Computed properties of Cd5ZnS5Se (Cm)

The starting structure is that of CdS (P6_3mc), with 1/6 of the Cd replaced by Zn and 1/6 of the S replaced by Se in one ordered arrangement.

Method
r2SCAN: meta-GGA DFT (VASP), gave the structure
HSE06@PBE: hybrid DFT (GPAW), at the r2SCAN geometry
PBEsol: plane-wave DFT (VASP), relaxed for itself

Computing times, on virtual CPUs of a shared Intel Xeon server
Method | k-points | One run
r2SCAN (VASP) | 7×7×3 | not given
r2SCAN (GPAW) | 7×7×3 | 12 min on 8 CPUs
PBEsol (VASP) | 7×7×3 | not given
GLLB-SC (GPAW) | 7×7×3 | 4.2 min on 6 CPUs
HSE06@PBE (GPAW) | 4×4×2 | 8.5 min on 8 CPUs
One run is the wall time to compute the 12-atom cell from scratch, at fixed geometry with those k-points, plus any analysis of its bands, orbitals and charges, which differs between methods.

The formation energy's elemental references include the S8 molecule.

Structure
The crystal is monoclinic (Cm). Its primitive cell in extended XYZ format, in Å:
12
Lattice="0 -4.1153 0 -7.6559 2.0576 -0.0045 2.576 0 -9.498" pbc="T T T"
S -6.692 -2.058 -3.226
S -4.711 -2.058 -6.984
S -0.542 -2.058 -6.544
S -1.233 -2.058 -0.836
S -4.845 0 -0.101
Zn -1.081 0 -2.076
Se -2.934 0 -3.698
Cd -5.338 0 -2.582
Cd 0.707 0 -5.754
Cd -2.773 -2.058 -5.339
Cd -0.883 -2.058 -9.072
Cd -4.556 0 -8.469

Zn has 3 S at 2.34 to 2.41 and 1 Se at 2.46 Å.

Stability
At 0 K, the machine-learned potential PET-OMat-S+D3(BJ) finds no imaginary vibration in a supercell of 24 atoms.

Properties
Property | Method and value
Band gap (eV) | r2SCAN gives 1.52, HSE06@PBE gives 1.93, PBEsol gives 0.99
Formation energy (eV/atom) | r2SCAN gives −0.805, PBEsol gives −0.628
Volume per atom (Å³) | r2SCAN gives 24.94, PBEsol gives 24.34
Harmonic-mean electron mass (m_e) | r2SCAN gives 0.150, PBEsol gives 0.113
Harmonic-mean hole mass (m_e) | r2SCAN gives 0.42, PBEsol gives 0.31

In r2SCAN the gap is direct; the valence edge is mainly S p and Se p; the conduction edge is mainly Cd s and S s.